Crystal record: IrSbS (P21/c)

This crystal was derived from IrPTe (P21/c) by replacing P by Sb, then replacing Te by S.

r2SCAN: meta-GGA DFT (VASP), gave the structure
HSE06: hybrid DFT (VASP), at the r2SCAN geometry
PBEsol: plane-wave DFT (VASP), relaxed for itself

Computing times, on virtual CPUs of a shared Intel Xeon server
Method | k-points | One run
r2SCAN (VASP) | 5×5×5 | 4.3 min on 2 CPUs
PBEsol (VASP) | 5×5×5 | 2.8 min on 1 CPU
TM (VASP) | 5×5×5 | 3.8 min on 2 CPUs
HSE06 (VASP) | 3×3×3 | 5.5 min on 16 CPUs
One run is the wall time to compute the 12-atom cell from scratch, at fixed geometry with those k-points, plus any analysis of its bands, orbitals and charges, which differs between methods.

Spin-orbit coupling is left out of the properties listed below, though the crystal holds Ir and Sb. The formation energy's elemental references include the S8 molecule.

The crystal is monoclinic (P21/c). Its primitive cell in fractional coordinates:
a, b, c = 6.261, 6.074, 6.269 Å; α, β, γ = 90°, 103.61°, 90°
Sb 0.1489 0.1239 0.8544
Sb 0.8511 0.8761 0.1456
Sb 0.8511 0.6239 0.6456
Sb 0.1489 0.3761 0.3544
S 0.3575 0.6234 0.1475
S 0.6425 0.3766 0.8525
S 0.6425 0.1234 0.3525
S 0.3575 0.8766 0.6475
Ir 0.2658 0.9884 0.2576
Ir 0.7342 0.0116 0.7424
Ir 0.7342 0.4884 0.2424
Ir 0.2658 0.5116 0.7576

Method | Band gap (eV) | Formation energy (eV/atom) | Volume per atom (Å³) | Harmonic-mean electron mass (m_e)
r2SCAN | 0.81 | −0.578 | 19.31 | 0.675
HSE06 | 1.34 | n/a | n/a | n/a
PBEsol | 0.59 | −0.511 | 18.91 | 0.623

In r2SCAN the gap is indirect; the valence edge is mainly S p, Ir d and Sb p; the conduction edge is mainly Ir d.

A sample of this composition has been made, with a cell that fits P213 (quoted by He et al., 2019).

At 0 K, the machine-learned potential PET-MAD-S 1.6 finds no imaginary vibration at the zone centre.